Relaxed structures: Nb2W2S7Se

The amount of Sb in Nb2W2S7Se was varied, by putting it in place of one S atom (site 7 of 7) in cells of 36 and 12 atoms. In each cell the atoms and the lattice relaxed.

Sb substituting for S (site 7 of 7) in Nb2W2S7Se (P3m1), 4.76% Sb, relaxed in r2SCAN+D3(BJ) (VASP):
{"group": "P31m", "cell": {"a": 5.627, "c": 25.263}, "sites": [["Nb", "1a", 0, 0, 0.6163], ["Nb", "2b", "1/3", "2/3", 0.6165], ["Nb", "3c", 0, 0.3358, 0.868], ["S", "1a", 0, 0, 0.3153], ["S", "1a", 0, 0, 0.4367], ["S", "1a", 0, 0, 0.8085], ["S", "2b", "1/3", "2/3", 0.3152], ["S", "2b", "1/3", "2/3", 0.4367], ["S", "2b", "1/3", "2/3", 0.8056], ["S", "2b", "1/3", "2/3", 0.9324], ["S", "3c", 0, 0.333, 0.194], ["S", "3c", 0, 0.3336, 0.555], ["S", "3c", 0, 0.3345, 0.0725], ["Sb", "1a", 0, 0, 0.9562], ["Se", "3c", 0, 0.333, 0.686], ["W", "1a", 0, 0, 0.133], ["W", "2b", "1/3", "2/3", 0.1334], ["W", "3c", 0, 0.3333, 0.376]]}

Sb substituting for S (site 7 of 7) in Nb2W2S7Se (P3m1), 4.76% Sb, relaxed in rev-vdW-DF2 (VASP):
{"group": "P31m", "cell": {"a": 5.617, "c": 25.299}, "sites": [["Nb", "1a", 0, 0, 0.616], ["Nb", "2b", "1/3", "2/3", 0.6163], ["Nb", "3c", 0, 0.3357, 0.8674], ["S", "1a", 0, 0, 0.3149], ["S", "1a", 0, 0, 0.4376], ["S", "1a", 0, 0, 0.807], ["S", "2b", "1/3", "2/3", 0.3149], ["S", "2b", "1/3", "2/3", 0.4376], ["S", "2b", "1/3", "2/3", 0.8045], ["S", "2b", "1/3", "2/3", 0.9327], ["S", "3c", 0, 0.333, 0.195], ["S", "3c", 0, 0.3336, 0.554], ["S", "3c", 0, 0.3345, 0.0722], ["Sb", "1a", 0, 0, 0.9571], ["Se", "3c", 0, 0.3329, 0.6866], ["W", "1a", 0, 0, 0.1334], ["W", "2b", "1/3", "2/3", 0.1338], ["W", "3c", 0, 0.3333, 0.3763]]}

Sb substituting for S (site 7 of 7) in Nb2W2S7Se (P3m1), 14.3% Sb, relaxed in r2SCAN+D3(BJ) (VASP):
12
Lattice="2.8015 0 -1.6174 -2.8015 0 -1.6174 0 25.8119 0" pbc="T T T"
W 0.934 3.586 -1.617
S 0.934 8.192 -1.617
S 0.934 11.269 -1.617
Nb 0.934 15.81 -1.617
S 0.934 20.616 -1.617
Sb 0.934 24.514 -1.617
S 0 2.046 0
S 0 5.126 0
W 0 9.731 0
S 0 14.249 0
Se 0 17.568 0
Nb 0 22.165 0

Sb substituting for S (site 7 of 7) in Nb2W2S7Se (P3m1), 14.3% Sb, relaxed in rev-vdW-DF2 (VASP):
12
Lattice="2.8013 0 -1.6173 -2.8013 0 -1.6173 0 25.7957 0" pbc="T T T"
W 0.934 3.577 -1.617
S 0.934 8.168 -1.617
S 0.934 11.277 -1.617
Nb 0.934 15.798 -1.617
S 0.934 20.595 -1.617
Sb 0.934 24.525 -1.617
S 0 2.02 0
S 0 5.133 0
W 0 9.723 0
S 0 14.219 0
Se 0 17.578 0
Nb 0 22.162 0
